Relaxed structures: Y2IrNi

In Y2IrNi, one Ni atom in 8 was replaced by Fe, Co or Ag. All runs used one cell of 32 atoms, in which the atoms and the lattice relaxed.

Y2IrNi (P4/mmm), relaxed in PBEsol:
{"group": "P4/mmm", "cell": {"a": 4.77, "c": 3.349}, "sites": [["Ir", "1c", 0.5, 0.5, 0], ["Ni", "1a", 0, 0, 0], ["Y", "2e", 0, 0.5, 0.5]]}

Y2IrNi (P4/mmm), relaxed in r2SCAN:
{"group": "P4/mmm", "cell": {"a": 4.827, "c": 3.365}, "sites": [["Ir", "1c", 0.5, 0.5, 0], ["Ni", "1a", 0, 0, 0], ["Y", "2e", 0, 0.5, 0.5]]}

Y2IrNi (P4/mmm), relaxed in HSE06:
{"group": "P4/mmm", "cell": {"a": 4.835, "c": 3.345}, "sites": [["Ir", "1c", 0.5, 0.5, 0], ["Ni", "1a", 0, 0, 0], ["Y", "2e", 0, 0.5, 0.5]]}

Fe substituting for Ni in Y2IrNi (P4/mmm), 1 in 8, spin-polarized, relaxed in PBEsol:
{"group": "I4/mmm", "cell": {"a": 9.522, "c": 13.431}, "sites": [["Fe", "2a", 0, 0, 0], ["Ir", "8f", 0.25, 0.25, 0.25], ["Ir", "8h", 0.2494, 0.2494, 0.5], ["Ni", "2b", 0, 0, 0.5], ["Ni", "4c", 0, 0.5, 0], ["Ni", "4d", 0, 0.5, 0.25], ["Ni", "4e", 0, 0, 0.2471], ["Y", "16n", 0, 0.2493, 0.1245], ["Y", "16n", 0, 0.2502, 0.3745]]}

Fe substituting for Ni in Y2IrNi (P4/mmm), 1 in 8, spin-polarized, relaxed in r2SCAN (doubtful):
{"group": "I4/mmm", "cell": {"a": 9.649, "c": 13.518}, "sites": [["Fe", "2a", 0, 0, 0], ["Ir", "8f", 0.25, 0.25, 0.25], ["Ir", "8h", 0.2494, 0.2494, 0.5], ["Ni", "2b", 0, 0, 0.5], ["Ni", "4c", 0, 0.5, 0], ["Ni", "4d", 0, 0.5, 0.25], ["Ni", "4e", 0, 0, 0.2484], ["Y", "16n", 0, 0.2505, 0.3747], ["Y", "16n", 0, 0.2509, 0.1251]]}

Co substituting for Ni in Y2IrNi (P4/mmm), 1 in 8, relaxed in PBEsol:
{"group": "I4/mmm", "cell": {"a": 9.531, "c": 13.392}, "sites": [["Co", "2a", 0, 0, 0], ["Ir", "8f", 0.25, 0.25, 0.25], ["Ir", "8h", 0.2498, 0.2498, 0.5], ["Ni", "2b", 0, 0, 0.5], ["Ni", "4c", 0, 0.5, 0], ["Ni", "4d", 0, 0.5, 0.25], ["Ni", "4e", 0, 0, 0.2487], ["Y", "16n", 0, 0.2487, 0.1244], ["Y", "16n", 0, 0.2502, 0.3748]]}

Co substituting for Ni in Y2IrNi (P4/mmm), 1 in 8, relaxed in r2SCAN:
{"group": "I4/mmm", "cell": {"a": 9.636, "c": 13.484}, "sites": [["Co", "2a", 0, 0, 0], ["Ir", "8f", 0.25, 0.25, 0.25], ["Ir", "8h", 0.25, 0.25, 0.5], ["Ni", "2b", 0, 0, 0.5], ["Ni", "4c", 0, 0.5, 0], ["Ni", "4d", 0, 0.5, 0.25], ["Ni", "4e", 0, 0, 0.2479], ["Y", "16n", 0, 0.2488, 0.1245], ["Y", "16n", 0, 0.2502, 0.3748]]}

Ag substituting for Ni in Y2IrNi (P4/mmm), 1 in 8, relaxed in PBEsol:
{"group": "I4/mmm", "cell": {"a": 9.575, "c": 13.449}, "sites": [["Ag", "2a", 0, 0, 0], ["Ir", "8f", 0.25, 0.25, 0.25], ["Ir", "8h", 0.2496, 0.2496, 0], ["Ni", "2b", 0, 0, 0.5], ["Ni", "4c", 0, 0.5, 0], ["Ni", "4d", 0, 0.5, 0.25], ["Ni", "4e", 0, 0, 0.2494], ["Y", "16n", 0, 0.2483, 0.3756], ["Y", "16n", 0, 0.2562, 0.1275]]}

Ag substituting for Ni in Y2IrNi (P4/mmm), 1 in 8, relaxed in r2SCAN:
{"group": "I4/mmm", "cell": {"a": 9.682, "c": 13.54}, "sites": [["Ag", "2a", 0, 0, 0], ["Ir", "8f", 0.25, 0.25, 0.25], ["Ir", "8h", 0.2496, 0.2496, 0], ["Ni", "2b", 0, 0, 0.5], ["Ni", "4c", 0, 0.5, 0], ["Ni", "4d", 0, 0.5, 0.25], ["Ni", "4e", 0, 0, 0.2503], ["Y", "16n", 0, 0.2483, 0.3756], ["Y", "16n", 0, 0.2563, 0.1275]]}

Ag substituting for Ni in Y2IrNi (P4/mmm), 1 in 8, relaxed in HSE06:
{"group": "I4/mmm", "cell": {"a": 9.711, "c": 13.428}, "sites": [["Ag", "2a", 0, 0, 0], ["Ir", "8f", 0.25, 0.25, 0.25], ["Ir", "8h", 0.2496, 0.2496, 0], ["Ni", "2b", 0, 0, 0.5], ["Ni", "4c", 0, 0.5, 0], ["Ni", "4d", 0, 0.5, 0.25], ["Ni", "4e", 0, 0, 0.2503], ["Y", "16n", 0, 0.2481, 0.3756], ["Y", "16n", 0, 0.2566, 0.1275]]}
